Crystal record: Ta3VC4 (Cmmm)

This crystal was modelled from Ta3NbC4 (Cmmm; itself made from TaC by substitution) by replacing Nb by V.

How was it computed?
Structure relaxed by PBEsol in our DFT code. Relaxed separately: the machine-learned potential SevenNet-l3i5 and r2SCAN (our DFT code).

Computing times, on virtual CPUs of a shared Intel Xeon (Granite Rapids) server
Method | k-points | One run
PBEsol (our DFT code) | 7×7×11 | 52 s on 1 CPU
r2SCAN (our DFT code) | 7×7×11 | 2.3 min on 1 CPU
SevenNet-l3i5 | n/a | under 1 s on 1 CPU
One run is the wall time to compute the 8-atom cell from scratch, at fixed geometry with those k-points, plus any analysis of its bands, orbitals and charges, which differs between methods.

The density of states is a broadened average over interpolated bands, and can be 20% or more from the value at the Fermi level itself. The formation energy's elemental references include diamond-cubic C.

Where are the atoms?
Orthorhombic, Cmmm (No. 65), with a = 6.174 Å, b = 8.742 Å, c = 3.103 Å
C 4g (0.243, 0, 0), 4j (0, 0.247, 1/2)
V 2d (0, 0, 1/2)
Ta 4e (1/4, 1/4, 0), 2c (0, 1/2, 1/2)

What does the calculation predict?
Property | Method and value
Formation energy (eV/atom) | PBEsol gives −0.619, SevenNet-l3i5 gives −0.572, r2SCAN gives −0.678
Volume per atom (Å³) | PBEsol gives 10.47, SevenNet-l3i5 gives 10.80, r2SCAN gives 10.64
Bulk modulus (GPa) | PBEsol gives 333, SevenNet-l3i5 gives 317, r2SCAN gives 324
Density of states at E_F (states/eV per atom) | PBEsol gives 0.37, r2SCAN gives 0.36
Shear modulus (GPa) | PBEsol gives 228, SevenNet-l3i5 gives 158, r2SCAN gives 229
Debye temperature from elasticity (K) | PBEsol gives 638, SevenNet-l3i5 gives 538, r2SCAN gives 640

It has no band gap in PBEsol, and the states at the Fermi level are mainly V d, Ta d and C p.

What is known of its stability?
At 0 K, PBEsol in the program Quantum ESPRESSO finds no imaginary vibration at the zone centre, though r2SCAN finds it unstable, with imaginary vibration at the zone centre (down to 27i cm⁻¹).